Relaxed structures: MgGeN2

Films of MgGeN2 with (11-20) faces were cut to different thicknesses. Each has the bulk's composition, and bare surfaces. Indices refer to the conventional cell of the ordered crystal (R3m). The in-plane lattice was held at the bulk's, and all atoms relaxed.

The (11-20) surface of MgGeN2 (R3m), 4.8 Å film, relaxed in r2SCAN (VASP):
12
Lattice="5.6919 -0.0064 0 -1.7919 5.2429 0 0 0 16.1998" pbc="T T F"
N 4.606 0.646 6.333
Mg 4.781 2.617 6.543
N 0.985 3.34 6.607
Ge 1.316 5.105 6.676
Mg 5.654 0.021 8.1
N 1.948 0.723 8.1
Ge 1.991 2.668 8.1
N 3.686 3.267 8.1
Ge 1.316 5.105 9.524
N 0.985 3.34 9.593
Mg 4.781 2.617 9.656
N 4.606 0.646 9.867

The (11-20) surface of MgGeN2 (R3m), 6.4 Å film, relaxed in r2SCAN (VASP):
16
Lattice="5.6919 -0.0064 0 -1.7919 5.2429 0 0 0 17.7998" pbc="T T F"
N 4.607 0.615 6.285
Mg 4.801 2.572 6.553
N 0.953 3.37 6.728
Ge 1.314 5.143 6.749
Mg 5.646 0.004 8.028
Ge 2.038 2.657 8.045
N 1.953 0.711 8.06
N 3.721 3.241 8.089
N 4.617 0.62 9.711
N 1.057 3.333 9.74
Ge 2.934 0.036 9.755
Mg 4.75 2.626 9.772
N 1.849 0.749 11.071
Ge 2.21 2.522 11.05
Mg 3.905 5.194 11.247
N 3.711 3.236 11.514

The (11-20) surface of MgGeN2 (R3m), 8.0 Å film, relaxed in r2SCAN (VASP):
20
Lattice="5.6919 -0.0064 0 -1.7919 5.2429 0 0 0 19.3997" pbc="T T F"
N 4.594 0.612 6.266
Mg 4.791 2.572 6.509
N 0.949 3.35 6.719
Ge 1.324 5.111 6.746
Mg 5.654 0.003 8.018
N 3.714 3.249 8.023
N 1.967 0.706 8.125
Ge 2.032 2.672 8.088
Ge 2.972 0.035 9.7
N 4.654 0.625 9.7
Mg 4.715 2.654 9.7
N 1.09 3.301 9.7
N 1.967 0.706 11.275
Ge 2.032 2.672 11.312
Mg 5.654 0.003 11.382
N 3.714 3.249 11.377
N 0.949 3.35 12.68
Ge 1.324 5.111 12.654
Mg 4.791 2.572 12.89
N 4.594 0.612 13.133

The (11-20) surface of MgGeN2 (R3m), 9.6 Å film, relaxed in r2SCAN (VASP):
24
Lattice="5.6919 -0.0064 0 -1.7919 5.2429 0 0 0 20.9996" pbc="T T F"
N 4.582 0.596 6.238
Mg 4.784 2.553 6.506
N 0.927 3.354 6.77
Ge 1.316 5.116 6.765
N 3.711 3.241 8.017
Mg 3.869 5.233 7.981
N 1.963 0.705 8.126
Ge 2.034 2.662 8.096
N 4.661 0.625 9.635
Ge 2.982 0.053 9.727
Mg 4.732 2.645 9.683
N 1.092 3.312 9.753
N 1.988 0.69 11.246
Mg 5.628 0.023 11.316
Ge 2.086 2.675 11.272
N 3.765 3.246 11.365
Ge 2.93 0.041 12.903
N 1.067 3.326 12.874
N 4.607 0.619 12.983
Mg 4.765 2.612 13.018
N 1.823 0.732 14.23
Ge 2.212 2.495 14.235
Mg 3.889 5.174 14.493
N 3.686 3.218 14.761
